Relaxed structures: Rb2TeO4

In Rb2TeO4, every Rb atom was replaced by Na, K or Cs. Each began in the structure of Rb2TeO4, and the atoms and the lattice relaxed within its symmetry.

Rb2TeO4 (I4/mmm), relaxed in PBEsol (Quantum ESPRESSO):
{"group": "I4/mmm", "cell": {"a": 4.044, "c": 13.911}, "sites": [["O", "4c", 0, 0.5, 0], ["O", "4e", 0, 0, 0.1348], ["Rb", "4e", 0, 0, 0.3428], ["Te", "2a", 0, 0, 0]]}

Rb2TeO4 (I4/mmm), relaxed in LDA (VASP):
{"group": "I4/mmm", "cell": {"a": 3.981, "c": 13.647}, "sites": [["O", "4c", 0, 0.5, 0], ["O", "4e", 0, 0, 0.1363], ["Rb", "4e", 0, 0, 0.3401], ["Te", "2a", 0, 0, 0]]}

Rb2TeO4 (I4/mmm), relaxed in mBEEF (VASP):
{"group": "I4/mmm", "cell": {"a": 4.023, "c": 14.269}, "sites": [["O", "4c", 0, 0.5, 0], ["O", "4e", 0, 0, 0.1301], ["Rb", "4e", 0, 0, 0.3411], ["Te", "2a", 0, 0, 0]]}

Na2TeO4 (I4/mmm), unstable to distortion according to a learned potential, relaxed in HSE06 (VASP):
{"group": "I4/mmm", "cell": {"a": 3.864, "c": 12.073}, "sites": [["Na", "4e", 0, 0, 0.3397], ["O", "4c", 0, 0.5, 0], ["O", "4e", 0, 0, 0.1523], ["Te", "2a", 0, 0, 0]]}

Na2TeO4 (I4/mmm), unstable to distortion according to a learned potential, relaxed in PBEsol (Quantum ESPRESSO):
{"group": "I4/mmm", "cell": {"a": 3.933, "c": 11.994}, "sites": [["Na", "4e", 0, 0, 0.343], ["O", "4c", 0, 0.5, 0], ["O", "4e", 0, 0, 0.1555], ["Te", "2a", 0, 0, 0]]}

Na2TeO4 (I4/mmm), unstable to distortion according to a learned potential, relaxed in LDA (VASP):
{"group": "I4/mmm", "cell": {"a": 3.875, "c": 11.832}, "sites": [["Na", "4e", 0, 0, 0.3415], ["O", "4c", 0, 0.5, 0], ["O", "4e", 0, 0, 0.1563], ["Te", "2a", 0, 0, 0]]}

Na2TeO4 (I4/mmm), unstable to distortion according to a learned potential, relaxed in mBEEF (VASP):
{"group": "I4/mmm", "cell": {"a": 3.865, "c": 12.023}, "sites": [["Na", "4e", 0, 0, 0.3375], ["O", "4c", 0, 0.5, 0], ["O", "4e", 0, 0, 0.1538], ["Te", "2a", 0, 0, 0]]}

K2TeO4 (I4/mmm), relaxed in PBEsol (Quantum ESPRESSO):
{"group": "I4/mmm", "cell": {"a": 3.998, "c": 13.203}, "sites": [["K", "4e", 0, 0, 0.3441], ["O", "4c", 0, 0.5, 0], ["O", "4e", 0, 0, 0.1421], ["Te", "2a", 0, 0, 0]]}

K2TeO4 (I4/mmm), relaxed in LDA (VASP):
{"group": "I4/mmm", "cell": {"a": 3.935, "c": 12.978}, "sites": [["K", "4e", 0, 0, 0.3422], ["O", "4c", 0, 0.5, 0], ["O", "4e", 0, 0, 0.1433], ["Te", "2a", 0, 0, 0]]}

K2TeO4 (I4/mmm), relaxed in mBEEF (VASP):
{"group": "I4/mmm", "cell": {"a": 3.969, "c": 13.442}, "sites": [["K", "4e", 0, 0, 0.3416], ["O", "4c", 0, 0.5, 0], ["O", "4e", 0, 0, 0.1382], ["Te", "2a", 0, 0, 0]]}

Cs2TeO4 (I4/mmm), relaxed in PBEsol (Quantum ESPRESSO) (doubtful: it relaxed to a cell whose proportions differ from the given one's by over 8%):
{"group": "I4/mmm", "cell": {"a": 4.09, "c": 15.113}, "sites": [["Cs", "4e", 0, 0, 0.3421], ["O", "4c", 0, 0.5, 0], ["O", "4e", 0, 0, 0.1238], ["Te", "2a", 0, 0, 0]]}

Cs2TeO4 (I4/mmm), relaxed in LDA (VASP) (doubtful: it relaxed to a cell whose proportions differ from the given one's by over 8%):
{"group": "I4/mmm", "cell": {"a": 4.032, "c": 14.741}, "sites": [["Cs", "4e", 0, 0, 0.338], ["O", "4c", 0, 0.5, 0], ["O", "4e", 0, 0, 0.1258], ["Te", "2a", 0, 0, 0]]}

Cs2TeO4 (I4/mmm), relaxed in mBEEF (VASP):
{"group": "I4/mmm", "cell": {"a": 4.064, "c": 16.184}, "sites": [["Cs", "4e", 0, 0, 0.3448], ["O", "4c", 0, 0.5, 0], ["O", "4e", 0, 0, 0.1144], ["Te", "2a", 0, 0, 0]]}

Cs2TeO4 (I4/mmm), held on the lattice of Rb2TeO4, relaxed in HSE06 (VASP):
{"group": "I4/mmm", "cell": {"a": 3.986, "c": 14.28}, "sites": [["Cs", "4e", 0, 0, 0.3343], ["O", "4c", 0, 0.5, 0], ["O", "4e", 0, 0, 0.1277], ["Te", "2a", 0, 0, 0]]}

Cs2TeO4 (I4/mmm), held on the lattice of Rb2TeO4, relaxed in PBEsol (Quantum ESPRESSO):
{"group": "I4/mmm", "cell": {"a": 4.044, "c": 13.91}, "sites": [["Cs", "4e", 0, 0, 0.3358], ["O", "4c", 0, 0.5, 0], ["O", "4e", 0, 0, 0.1333], ["Te", "2a", 0, 0, 0]]}

Cs2TeO4 (I4/mmm), held on the lattice of Rb2TeO4, relaxed in LDA (VASP):
{"group": "I4/mmm", "cell": {"a": 3.981, "c": 13.643}, "sites": [["Cs", "4e", 0, 0, 0.3345], ["O", "4c", 0, 0.5, 0], ["O", "4e", 0, 0, 0.1344], ["Te", "2a", 0, 0, 0]]}

Cs2TeO4 (I4/mmm), held on the lattice of Rb2TeO4, relaxed in mBEEF (VASP):
{"group": "I4/mmm", "cell": {"a": 4.023, "c": 14.274}, "sites": [["Cs", "4e", 0, 0, 0.335], ["O", "4c", 0, 0.5, 0], ["O", "4e", 0, 0, 0.1283], ["Te", "2a", 0, 0, 0]]}
